Relaxed structures: ScCrO3

In ScCrO3, the spins of the Cr atoms were started parallel, alternating in sign from one plane of Cr to the next, or absent. The atoms, the lattice and the sizes of the moments relaxed in each state.

ScCrO3 (R3c), spins ferromagnetic, relaxed in PBE (VASP):
{"group": "R3c", "cell": {"a": 5.198, "c": 13.836}, "sites": [["Cr", "6a", 0, 0, 0.3489], ["O", "18b", 0.0476, 0.3542, 0.42], ["Sc", "6a", 0, 0, 0.1411]]}

ScCrO3 (R3c), spins alternating (0001) planes, relaxed in PBE (VASP):
{"group": "R3c", "cell": {"a": 5.185, "c": 13.824}, "sites": [["Cr", "6a", 0, 0, 0.3479], ["O", "18b", 0.0487, 0.3525, 0.4203], ["Sc", "6a", 0, 0, 0.1411]]}

ScCrO3 (started in R3c), spins alternating (10-10) planes, relaxed in PBE (VASP):
{"group": "Cc", "cell": {"a": 8.99, "b": 5.188, "c": 5.496, "beta": 123.0}, "sites": [["Cr", "4a", 0.098, 0.2499, 0.0446], ["O", "4a", 0.0183, 0.4508, 0.2611], ["O", "4a", 0.146, 0.0782, 0.7618], ["O", "4a", 0.3465, 0.3796, 0.259], ["Sc", "4a", 0.3912, 0.25, 0.9235]]}

ScCrO3 (R3c), no spin, relaxed in PBE (VASP):
{"group": "R3c", "cell": {"a": 5.113, "c": 13.807}, "sites": [["Cr", "6a", 0, 0, 0.1534], ["O", "18b", 0.0127, 0.3857, 0.9132], ["Sc", "6a", 0, 0, 0.3571]]}
